Relaxed structures: Sc4C2F3

Sheets with different numbers of (0001) layers were taken from layered Sc4C2F3, stacked as in the bulk. Indices refer to the conventional cell of the ordered crystal (P-3m1). Each sheet stands free in vacuum, and its atoms and in-plane lattice relaxed.

Sc4C2F3 (P-3m1), relaxed in rVV10 (our DFT code):
{"group": "P-3m1", "cell": {"a": 3.308, "c": 12.579}, "sites": [["C", "2d", "1/3", "2/3", 0.7835], ["F", "1a", 0, 0, 0], ["F", "2d", "1/3", "2/3", 0.4114], ["Sc", "2c", 0, 0, 0.321], ["Sc", "2d", "1/3", "2/3", 0.126]]}

Sc4C2F3 (P-3m1), relaxed in BEEF-vdW (VASP):
{"group": "P-3m1", "cell": {"a": 3.306, "c": 13.051}, "sites": [["C", "2d", "1/3", "2/3", 0.7866], ["F", "1a", 0, 0, 0], ["F", "2d", "1/3", "2/3", 0.4028], ["Sc", "2c", 0, 0, 0.3141], ["Sc", "2d", "1/3", "2/3", 0.1273]]}

A sheet of Sc4C2F3 (P-3m1), 1 layer, relaxed in r2SCAN+D3(BJ) (our DFT code):
9
Lattice="3.2728 0 0 -1.6364 2.8343 0 0 0 23.3515" pbc="T T F"
F 1.636 0.945 6.549
Sc 0 0 7.681
C 0 1.89 8.986
Sc 1.636 0.945 10.116
F 0 0 11.676
Sc 0 1.89 13.235
C 1.636 0.945 14.366
Sc 0 0 15.67
F 0 1.89 16.802

A sheet of Sc4C2F3 (P-3m1), 1 layer, relaxed in rVV10 (our DFT code):
9
Lattice="3.3052 0 0 -1.6526 2.8624 0 0 0 23.3515" pbc="T T F"
F 1.653 0.954 6.491
Sc 0 0 7.634
C 0 1.908 8.949
Sc 1.653 0.954 10.088
F 0 0 11.676
Sc 0 1.908 13.263
C 1.653 0.954 14.402
Sc 0 0 15.718
F 0 1.908 16.861

A sheet of Sc4C2F3 (P-3m1), 1 layer, relaxed in BEEF-vdW (VASP):
9
Lattice="3.3039 0 0 -1.6519 2.8612 0 0 0 23.3515" pbc="T T F"
F 1.652 0.954 6.411
Sc 0 0 7.57
C 0 1.907 8.885
Sc 1.652 0.954 10.01
F 0 0 11.676
Sc 0 1.907 13.342
C 1.652 0.954 14.466
Sc 0 0 15.782
F 0 1.907 16.941

A sheet of Sc4C2F3 (P-3m1), 2 layers, relaxed in r2SCAN+D3(BJ) (our DFT code):
18
Lattice="3.2734 0 0 -1.6367 2.8348 0 0 0 35.9321" pbc="T T F"
F 1.637 0.945 6.607
Sc 0 0 7.738
C 0 1.89 9.043
Sc 1.637 0.945 10.174
F 0 0 11.731
Sc 0 1.89 13.288
C 1.637 0.945 14.418
Sc 0 0 15.722
F 0 1.89 16.847
F 1.637 0.945 19.085
Sc 0 0 20.21
C 0 1.89 21.514
Sc 1.637 0.945 22.644
F 0 0 24.201
Sc 0 1.89 25.758
C 1.637 0.945 26.889
Sc 0 0 28.194
F 0 1.89 29.325

A sheet of Sc4C2F3 (P-3m1), 2 layers, relaxed in rVV10 (our DFT code):
18
Lattice="3.3068 0 0 -1.6534 2.8638 0 0 0 35.9321" pbc="T T F"
F 1.653 0.955 6.503
Sc 0 0 7.646
C 0 1.909 8.961
Sc 1.653 0.955 10.1
F 0 0 11.683
Sc 0 1.909 13.267
C 1.653 0.955 14.405
Sc 0 0 15.72
F 0 1.909 16.857
F 1.653 0.955 19.075
Sc 0 0 20.212
C 0 1.909 21.527
Sc 1.653 0.955 22.665
F 0 0 24.249
Sc 0 1.909 25.833
C 1.653 0.955 26.971
Sc 0 0 28.286
F 0 1.909 29.429

A sheet of Sc4C2F3 (P-3m1), 2 layers, relaxed in BEEF-vdW (VASP):
18
Lattice="3.3043 0 0 -1.6522 2.8616 0 0 0 35.9321" pbc="T T F"
F 1.652 0.954 6.152
Sc 0 0 7.311
C 0 1.908 8.626
Sc 1.652 0.954 9.75
F 0 0 11.415
Sc 0 1.908 13.081
C 1.652 0.954 14.205
Sc 0 0 15.521
F 0 1.908 16.68
F 1.652 0.954 19.252
Sc 0 0 20.411
C 0 1.908 21.727
Sc 1.652 0.954 22.851
F 0 0 24.517
Sc 0 1.908 26.182
C 1.652 0.954 27.306
Sc 0 0 28.621
F 0 1.908 29.78
